Relaxed structures: GaAlNP

Biaxial strain was applied to GaAlNP in the (001) plane. Positive strain is tensile. Indices refer to the conventional cell of the ordered crystal (Pmm2). On the tetragonal axes of the simpler crystal in which Al and Ga aren't told apart, (001) is of the type {001}. The atoms and the rest of the lattice relaxed, so that the only stress is the imposed one.

GaAlNP (Pmm2), -1% biaxial strain in the (001) plane, relaxed in PBE (VASP):
{"group": "Pmm2", "cell": {"a": 3.475, "b": 3.537, "c": 5.0}, "sites": [["Al", "1d", 0.5, 0.5, 0.552], ["Ga", "1a", 0, 0, 0.9571], ["N", "1b", 0, 0.5, 0.7368], ["P", "1c", 0.5, 0, 0.2541]]}

GaAlNP (Pmm2), -0.5% biaxial strain in the (001) plane, relaxed in PBE (VASP):
{"group": "Pmm2", "cell": {"a": 3.492, "b": 3.555, "c": 4.974}, "sites": [["Al", "1d", 0.5, 0.5, 0.5524], ["Ga", "1a", 0, 0, 0.9569], ["N", "1b", 0, 0.5, 0.7364], ["P", "1c", 0.5, 0, 0.2542]]}

GaAlNP (Pmm2), +0.5% biaxial strain in the (001) plane, relaxed in PBE (VASP):
{"group": "Pmm2", "cell": {"a": 3.527, "b": 3.591, "c": 4.922}, "sites": [["Al", "1d", 0.5, 0.5, 0.5533], ["Ga", "1a", 0, 0, 0.9566], ["N", "1b", 0, 0.5, 0.7356], ["P", "1c", 0.5, 0, 0.2545]]}

GaAlNP (Pmm2), +1% biaxial strain in the (001) plane, relaxed in PBE (VASP):
{"group": "Pmm2", "cell": {"a": 3.545, "b": 3.609, "c": 4.895}, "sites": [["Al", "1d", 0.5, 0.5, 0.5538], ["Ga", "1a", 0, 0, 0.9563], ["N", "1b", 0, 0.5, 0.7352], ["P", "1c", 0.5, 0, 0.2546]]}

GaAlNP (Pmm2), +1% biaxial strain in the (001) plane, other dimensions held, relaxed in PBE (VASP):
{"group": "Pmm2", "cell": {"a": 3.545, "b": 3.609, "c": 4.948}, "sites": [["Al", "1d", 0.5, 0.5, 0.5529], ["Ga", "1a", 0, 0, 0.9571], ["N", "1b", 0, 0.5, 0.7355], ["P", "1c", 0.5, 0, 0.2545]]}
